Orthorhombic HfPtAl2 from first principles

HfPtAl2 was derived from TiPtAl2 (Pmc21; itself made from TiSi by substitution) by replacing Ti by Hf.

How was it computed?
Structure relaxed by PBEsol in the program VASP.

Computing times, on virtual CPUs of a shared server
Method | k-points | One run
PBEsol (VASP) | 8×6×7 | 1.8 min on 1 CPU
One run is the wall time to compute the 8-atom cell from scratch, at fixed geometry with those k-points, plus any analysis of its bands, orbitals and charges, which differs between methods.

A machine-learned potential finds that this structure, once disturbed, distorts and gains at least 224 meV per atom. The density of states is a broadened average over interpolated bands, and can be 20% or more from the value at the Fermi level itself.

What does the calculation predict?
Property | PBEsol
Formation energy (eV/atom) | −0.542
Volume per atom (Å³) | 16.54
Density of states at E_F (states/eV per atom) | 0.58

It has no band gap in PBEsol, and the states at the Fermi level are mainly Hf d and Pt d.

Where are the atoms?
The crystal is orthorhombic (Pmc21). Its primitive cell in extended XYZ format, in Å:
8
Lattice="4.4612 0 0 0 5.8748 0 0 0 5.0501" pbc="T T T"
Al 0 3.644 2.976
Al 2.231 4.899 2.158
Al 2.231 0.975 4.683
Al 0 2.231 0.451
Hf 0 0.728 2.869
Hf 0 5.146 0.344
Pt 2.231 2.243 2.098
Pt 2.231 3.632 4.623